Relaxed structures: MgSc2Pd3

One point defect at a time was put into MgSc2Pd3: Sc vacancy; Pd vacancy (next to 6 Pd and 8 Sc); Pd vacancy (next to 4 Mg, 6 Pd and 4 Sc). The perfect cell has 24 atoms. Its lattice was held, and the atoms relaxed.

MgSc2Pd3 (P4/mmm), relaxed in OFR2 (VASP):
{"group": "P4/mmm", "cell": {"a": 3.288, "c": 9.394}, "sites": [["Mg", "1a", 0, 0, 0], ["Pd", "1d", 0.5, 0.5, 0.5], ["Pd", "2h", 0.5, 0.5, 0.1621], ["Sc", "2g", 0, 0, 0.3268]]}

A neutral Sc vacancy in MgSc2Pd3 (P4/mmm), 24-atom cell, relaxed in r2SCAN (our DFT code):
{"group": "I4mm", "cell": {"a": 6.61, "c": 18.909}, "sites": [["Mg", "2a", 0, 0, 0.0082], ["Mg", "2a", 0, 0, 0.4992], ["Mg", "4b", 0, 0.5, 0.0005], ["Pd", "8c", 0.2437, 0.2437, 0.7502], ["Pd", "8c", 0.2449, 0.2449, 0.5821], ["Pd", "8c", 0.2486, 0.2486, 0.4182], ["Sc", "2a", 0, 0, 0.3266], ["Sc", "2a", 0, 0, 0.6626], ["Sc", "2a", 0, 0, 0.8367], ["Sc", "4b", 0, 0.5, 0.1637], ["Sc", "4b", 0, 0.5, 0.3361]]}

A neutral Sc vacancy in MgSc2Pd3 (P4/mmm), 24-atom cell, relaxed in PBEsol (our DFT code):
{"group": "I4mm", "cell": {"a": 6.566, "c": 18.754}, "sites": [["Mg", "2a", 0, 0, 0.0075], ["Mg", "2a", 0, 0, 0.4996], ["Mg", "4b", 0, 0.5, 0.0005], ["Pd", "8c", 0.2443, 0.2443, 0.75], ["Pd", "8c", 0.2461, 0.2461, 0.5831], ["Pd", "8c", 0.2484, 0.2484, 0.4176], ["Sc", "2a", 0, 0, 0.3265], ["Sc", "2a", 0, 0, 0.6627], ["Sc", "2a", 0, 0, 0.8364], ["Sc", "4b", 0, 0.5, 0.1639], ["Sc", "4b", 0, 0.5, 0.3359]]}

A neutral Sc vacancy in MgSc2Pd3 (P4/mmm), 24-atom cell, relaxed in OFR2 (VASP):
{"group": "I4mm", "cell": {"a": 6.576, "c": 18.788}, "sites": [["Mg", "2a", 0, 0, 0.0078], ["Mg", "2a", 0, 0, 0.4996], ["Mg", "4b", 0, 0.5, 0.0004], ["Pd", "8c", 0.2444, 0.2444, 0.7501], ["Pd", "8c", 0.2457, 0.2457, 0.5819], ["Pd", "8c", 0.2486, 0.2486, 0.4185], ["Sc", "2a", 0, 0, 0.3275], ["Sc", "2a", 0, 0, 0.6625], ["Sc", "2a", 0, 0, 0.8366], ["Sc", "4b", 0, 0.5, 0.1636], ["Sc", "4b", 0, 0.5, 0.3361]]}

A neutral Pd vacancy (next to 6 Pd and 8 Sc) in MgSc2Pd3 (P4/mmm), 24-atom cell, relaxed in r2SCAN (our DFT code):
{"group": "I4/mmm", "cell": {"a": 6.61, "c": 18.909}, "sites": [["Mg", "8f", 0.25, 0.25, 0.25], ["Pd", "2a", 0, 0, 0], ["Pd", "4c", 0, 0.5, 0], ["Pd", "4e", 0, 0, 0.1627], ["Pd", "4e", 0, 0, 0.3289], ["Pd", "8g", 0, 0.5, 0.169], ["Sc", "16m", 0.2459, 0.2459, 0.4147]]}

A neutral Pd vacancy (next to 6 Pd and 8 Sc) in MgSc2Pd3 (P4/mmm), 24-atom cell, relaxed in PBEsol (our DFT code):
{"group": "I4/mmm", "cell": {"a": 6.566, "c": 18.754}, "sites": [["Mg", "8f", 0.25, 0.25, 0.25], ["Pd", "2a", 0, 0, 0], ["Pd", "4c", 0, 0.5, 0], ["Pd", "4e", 0, 0, 0.1622], ["Pd", "4e", 0, 0, 0.3291], ["Pd", "8g", 0, 0.5, 0.1681], ["Sc", "16m", 0.2458, 0.2458, 0.4149]]}

A neutral Pd vacancy (next to 6 Pd and 8 Sc) in MgSc2Pd3 (P4/mmm), 24-atom cell, relaxed in OFR2 (VASP):
{"group": "I4/mmm", "cell": {"a": 6.576, "c": 18.788}, "sites": [["Mg", "8f", 0.25, 0.25, 0.25], ["Pd", "2a", 0, 0, 0], ["Pd", "4c", 0, 0.5, 0], ["Pd", "4e", 0, 0, 0.1631], ["Pd", "4e", 0, 0, 0.3287], ["Pd", "8g", 0, 0.5, 0.1693], ["Sc", "16m", 0.2459, 0.2459, 0.4146]]}

A neutral Pd vacancy (next to 4 Mg, 6 Pd and 4 Sc) in MgSc2Pd3 (P4/mmm), 24-atom cell, relaxed in r2SCAN (our DFT code):
{"group": "I4mm", "cell": {"a": 6.61, "c": 18.909}, "sites": [["Mg", "8c", 0.2445, 0.2445, 0.2505], ["Pd", "2a", 0, 0, 0.1636], ["Pd", "2a", 0, 0, 0.5017], ["Pd", "2a", 0, 0, 0.6691], ["Pd", "2a", 0, 0, 0.8309], ["Pd", "2a", 0, 0, 0.9948], ["Pd", "4b", 0, 0.5, 0.0009], ["Pd", "4b", 0, 0.5, 0.1699], ["Pd", "4b", 0, 0.5, 0.3319], ["Sc", "8c", 0.2496, 0.2496, 0.4136], ["Sc", "8c", 0.2498, 0.2498, 0.5864]]}

A neutral Pd vacancy (next to 4 Mg, 6 Pd and 4 Sc) in MgSc2Pd3 (P4/mmm), 24-atom cell, relaxed in PBEsol (our DFT code):
{"group": "I4mm", "cell": {"a": 6.566, "c": 18.754}, "sites": [["Mg", "8c", 0.2438, 0.2438, 0.2507], ["Pd", "2a", 0, 0, 0.1624], ["Pd", "2a", 0, 0, 0.5021], ["Pd", "2a", 0, 0, 0.6692], ["Pd", "2a", 0, 0, 0.8316], ["Pd", "2a", 0, 0, 0.9948], ["Pd", "4b", 0, 0.5, 0.0007], ["Pd", "4b", 0, 0.5, 0.1693], ["Pd", "4b", 0, 0.5, 0.3325], ["Sc", "8c", 0.2491, 0.2491, 0.4137], ["Sc", "8c", 0.2496, 0.2496, 0.5863]]}

A neutral Pd vacancy (next to 4 Mg, 6 Pd and 4 Sc) in MgSc2Pd3 (P4/mmm), 24-atom cell, relaxed in OFR2 (VASP):
{"group": "I4mm", "cell": {"a": 6.576, "c": 18.788}, "sites": [["Mg", "8c", 0.2439, 0.2439, 0.2506], ["Pd", "2a", 0, 0, 0.1635], ["Pd", "2a", 0, 0, 0.5016], ["Pd", "2a", 0, 0, 0.6697], ["Pd", "2a", 0, 0, 0.8307], ["Pd", "2a", 0, 0, 0.9948], ["Pd", "4b", 0, 0.5, 0.0009], ["Pd", "4b", 0, 0.5, 0.1701], ["Pd", "4b", 0, 0.5, 0.3317], ["Sc", "8c", 0.2493, 0.2493, 0.4134], ["Sc", "8c", 0.2497, 0.2497, 0.5865]]}
